Relaxed structures: BaSrZnWO6

One point defect at a time was put into BaSrZnWO6: Zn-on-Sr antisite; Ba vacancy. The perfect cell has 40 atoms. Its lattice was held, and the atoms relaxed.

BaSrZnWO6 (F-43m), relaxed in r2SCAN:
{"group": "F-43m", "cell": {"a": 8.039}, "sites": [["Ba", "4a", 0, 0, 0], ["O", "24g", 0.0111, 0.25, 0.25], ["Sr", "4b", 0, 0, 0.5], ["W", "4c", 0.25, 0.25, 0.25], ["Zn", "4d", 0.25, 0.25, 0.75]]}

BaSrZnWO6 (F-43m), relaxed in r2SCAN+rVV10:
{"group": "F-43m", "cell": {"a": 8.01}, "sites": [["Ba", "4a", 0, 0, 0], ["O", "24g", 0.0106, 0.25, 0.25], ["Sr", "4b", 0, 0, 0.5], ["W", "4c", 0.25, 0.25, 0.25], ["Zn", "4d", 0.25, 0.25, 0.75]]}

A neutral Zn-on-Sr antisite in BaSrZnWO6 (F-43m), 40-atom cell, relaxed in r2SCAN (doubtful: the cell's symmetry or starting geometry may have kept it from a lower structure):
{"group": "P-43m", "cell": {"a": 8.039}, "sites": [["Ba", "1a", 0, 0, 0], ["Ba", "3c", 0, 0.5, 0.5], ["O", "12i", 0.0123, 0.251, 0.251], ["O", "12i", 0.2518, 0.2518, 0.4903], ["Sr", "3d", 0, 0, 0.5], ["W", "4e", 0.252, 0.252, 0.252], ["Zn", "1b", 0.5, 0.5, 0.5], ["Zn", "4e", 0.2511, 0.2511, 0.7489]]}

A neutral Zn-on-Sr antisite in BaSrZnWO6 (F-43m), 40-atom cell, relaxed in PBEsol (doubtful: the cell's symmetry or starting geometry may have kept it from a lower structure):
{"group": "P-43m", "cell": {"a": 8.003}, "sites": [["Ba", "1a", 0, 0, 0], ["Ba", "3c", 0, 0.5, 0.5], ["O", "12i", 0.0113, 0.2508, 0.2508], ["O", "12i", 0.2512, 0.2512, 0.4911], ["Sr", "3d", 0, 0, 0.5], ["W", "4e", 0.2519, 0.2519, 0.2519], ["Zn", "1b", 0.5, 0.5, 0.5], ["Zn", "4e", 0.2508, 0.2508, 0.7492]]}

A neutral Zn-on-Sr antisite in BaSrZnWO6 (F-43m), 40-atom cell, relaxed in r2SCAN+rVV10 (doubtful: the cell's symmetry or starting geometry may have kept it from a lower structure):
{"group": "P-43m", "cell": {"a": 8.01}, "sites": [["Ba", "1a", 0, 0, 0], ["Ba", "3c", 0, 0.5, 0.5], ["O", "12i", 0.0118, 0.251, 0.251], ["O", "12i", 0.2518, 0.2518, 0.4909], ["Sr", "3d", 0, 0, 0.5], ["W", "4e", 0.2521, 0.2521, 0.2521], ["Zn", "1b", 0.5, 0.5, 0.5], ["Zn", "4e", 0.2508, 0.2508, 0.7492]]}

A neutral Ba vacancy in BaSrZnWO6 (F-43m), 40-atom cell, spin-polarized, relaxed in r2SCAN:
{"group": "P-43m", "cell": {"a": 8.039}, "sites": [["Ba", "3c", 0, 0.5, 0.5], ["O", "12i", 0.0099, 0.2539, 0.2539], ["O", "12i", 0.25, 0.25, 0.4879], ["Sr", "1b", 0.5, 0.5, 0.5], ["Sr", "3d", 0, 0, 0.5], ["W", "4e", 0.2428, 0.2428, 0.2428], ["Zn", "4e", 0.2479, 0.2479, 0.7521]]}

A neutral Ba vacancy in BaSrZnWO6 (F-43m), 40-atom cell, spin-polarized, relaxed in PBEsol:
{"group": "P-43m", "cell": {"a": 8.003}, "sites": [["Ba", "3c", 0, 0.5, 0.5], ["O", "12i", 0.0093, 0.2545, 0.2545], ["O", "12i", 0.2504, 0.2504, 0.489], ["Sr", "1b", 0.5, 0.5, 0.5], ["Sr", "3d", 0, 0, 0.5], ["W", "4e", 0.2438, 0.2438, 0.2438], ["Zn", "4e", 0.2478, 0.2478, 0.7522]]}

A neutral Ba vacancy in BaSrZnWO6 (F-43m), 40-atom cell, spin-polarized, relaxed in r2SCAN+rVV10:
{"group": "P-43m", "cell": {"a": 8.01}, "sites": [["Ba", "3c", 0, 0.5, 0.5], ["O", "12i", 0.0091, 0.2538, 0.2538], ["O", "12i", 0.25, 0.25, 0.4883], ["Sr", "1b", 0.5, 0.5, 0.5], ["Sr", "3d", 0, 0, 0.5], ["W", "4e", 0.2427, 0.2427, 0.2427], ["Zn", "4e", 0.2482, 0.2482, 0.7518]]}
